Relaxed structures: B2PAs

In strained B2PAs, one P atom in 9 was replaced by S or Se. All runs used one cell of 36 atoms, in which the atoms and the lattice normal to the strained plane relaxed.

B2PAs (Cm), under +1.2% of biaxial strain in the (10-10) plane ({211} on the underlying cubic axes), relaxed in HSE06 (VASP):
{"group": "Cm", "cell": {"a": 5.67, "b": 3.327, "c": 5.751, "beta": 109.04}, "sites": [["As", "2a", 0.3751, 0.5, 0.6237], ["B", "2a", 0.003, 0, 0.0098], ["B", "2a", 0.4959, 0, 0.4891], ["P", "2a", 0.376, 0, 0.1274]]}

S substituting for P in B2PAs (Cm), under +1.2% of biaxial strain in the (10-10) plane ({211} on the underlying cubic axes), 1 in 9, relaxed in PBEsol (VASP):
36
Lattice="4.9912 5.437 0.9481 -4.9912 5.437 0.9481 0 -5.4304 7.5468" pbc="T T T"
As -1.669 3.385 0.947
As 1.669 3.385 0.947
S 0 0.696 1.892
B 0 2.663 1.884
As 0 8.825 1.905
B -1.71 0.052 2.844
B 1.71 0.052 2.844
P -1.655 6.134 2.831
P 1.655 6.134 2.831
B -1.664 8.093 2.834
B 1.664 8.093 2.834
As -3.331 3.39 3.78
As 0 3.388 3.789
As 3.331 3.39 3.78
B 0 5.493 3.774
P -1.663 0.703 4.729
P 1.663 0.703 4.729
B -1.666 2.664 4.72
B 1.666 2.664 4.72
As 0 -2.039 5.666
B -3.333 0.058 5.658
B 0 0.065 5.659
B 3.333 0.058 5.658
P 0 6.131 5.668
B 0 8.096 5.667
As -1.664 3.398 6.616
As 1.664 3.398 6.616
B 0 -5.378 7.513
B -3.328 2.661 7.547
B 0 2.665 7.549
B 3.328 2.661 7.547
P -3.319 0.702 7.556
P 0 0.699 7.555
P 3.319 0.702 7.556
B -1.657 0.062 8.492
B 1.657 0.062 8.492

S substituting for P in B2PAs (Cm), under +1.2% of biaxial strain in the (10-10) plane ({211} on the underlying cubic axes), 1 in 9, relaxed in HSE06 (VASP):
36
Lattice="4.9912 5.4392 0.9593 -4.9912 5.4392 0.9593 0 -5.4127 7.5221" pbc="T T T"
As -1.669 3.386 0.952
As 1.669 3.386 0.952
S 0 0.704 1.886
B 0 2.673 1.888
As 0 8.828 1.92
P -1.655 6.142 2.841
P 1.655 6.142 2.841
B -1.664 8.103 2.849
B 1.664 8.103 2.849
As -3.33 3.399 3.781
As 0 3.398 3.79
As 3.33 3.399 3.781
B -3.273 5.494 3.801
B 0 5.5 3.784
B 3.273 5.494 3.801
P -1.664 0.714 4.723
P 1.664 0.714 4.723
B -1.665 2.678 4.718
B 1.665 2.678 4.718
As 0 -2.026 5.65
B -3.333 0.068 5.651
B 0 0.073 5.652
B 3.333 0.068 5.651
P 0 6.147 5.673
B 0 8.114 5.677
As -1.664 3.413 6.611
As 1.664 3.413 6.611
B 0 -5.366 7.491
P -3.319 0.72 7.548
P 0 0.717 7.544
P 3.319 0.72 7.548
B -3.327 2.681 7.542
B 0 2.684 7.543
B 3.327 2.681 7.542
B -1.658 0.08 8.481
B 1.658 0.08 8.481

Se substituting for P in B2PAs (Cm), under +1.2% of biaxial strain in the (10-10) plane ({211} on the underlying cubic axes), 1 in 9, relaxed in PBEsol (VASP):
36
Lattice="4.9912 5.4367 0.951 -4.9912 5.4367 0.951 0 -5.433 7.5863" pbc="T T T"
As -1.678 3.406 0.942
As 1.678 3.406 0.942
Se 0 0.687 1.904
B 0 2.764 1.894
As 0 8.809 1.896
P -1.644 6.133 2.846
P 1.644 6.133 2.846
B -1.666 8.096 2.848
B 1.666 8.096 2.848
As -3.319 3.374 3.804
As 0 3.406 3.818
As 3.319 3.374 3.804
B 0 5.505 3.799
B -3.212 5.458 3.852
B 3.212 5.458 3.852
B -1.66 2.65 4.745
B 1.66 2.65 4.745
P -1.67 0.69 4.764
P 1.67 0.69 4.764
As 0 -2.042 5.694
B -3.332 0.058 5.688
B 0 0.053 5.687
B 3.332 0.058 5.688
P 0 6.136 5.698
B 0 8.099 5.697
As -1.663 3.392 6.646
As 1.663 3.392 6.646
P -3.319 0.701 7.577
P 0 0.691 7.586
P 3.319 0.701 7.577
B -3.331 2.661 7.584
B 0 2.65 7.58
B 3.331 2.661 7.584
B -1.666 0.069 8.532
B 1.666 0.069 8.532
B 0 5.464 9.371

Se substituting for P in B2PAs (Cm), under +1.2% of biaxial strain in the (10-10) plane ({211} on the underlying cubic axes), 1 in 9, relaxed in HSE06 (VASP):
36
Lattice="4.9912 5.4384 0.9601 -4.9912 5.4384 0.9601 0 -5.4188 7.5678" pbc="T T T"
As -1.678 3.406 0.947
As 1.678 3.406 0.947
Se 0 0.695 1.898
B 0 2.767 1.898
As 0 8.812 1.908
P -1.645 6.14 2.855
P 1.645 6.14 2.855
B -1.666 8.104 2.86
B 1.666 8.104 2.86
As -3.318 3.382 3.806
As 0 3.412 3.818
As 3.318 3.382 3.806
B 0 5.509 3.807
B -3.21 5.463 3.859
B 3.21 5.463 3.859
B -1.66 2.662 4.744
B 1.66 2.662 4.744
P -1.671 0.699 4.759
P 1.671 0.699 4.759
As 0 -2.031 5.682
B -3.331 0.065 5.683
B 0 0.06 5.683
B 3.331 0.065 5.683
P 0 6.148 5.702
B 0 8.114 5.705
As -1.664 3.403 6.643
As 1.664 3.403 6.643
P -3.319 0.716 7.572
P 0 0.706 7.579
P 3.319 0.716 7.572
B -3.33 2.677 7.581
B 0 2.667 7.577
B 3.33 2.677 7.581
B -1.666 0.083 8.524
B 1.666 0.083 8.524
B 0 5.478 9.376
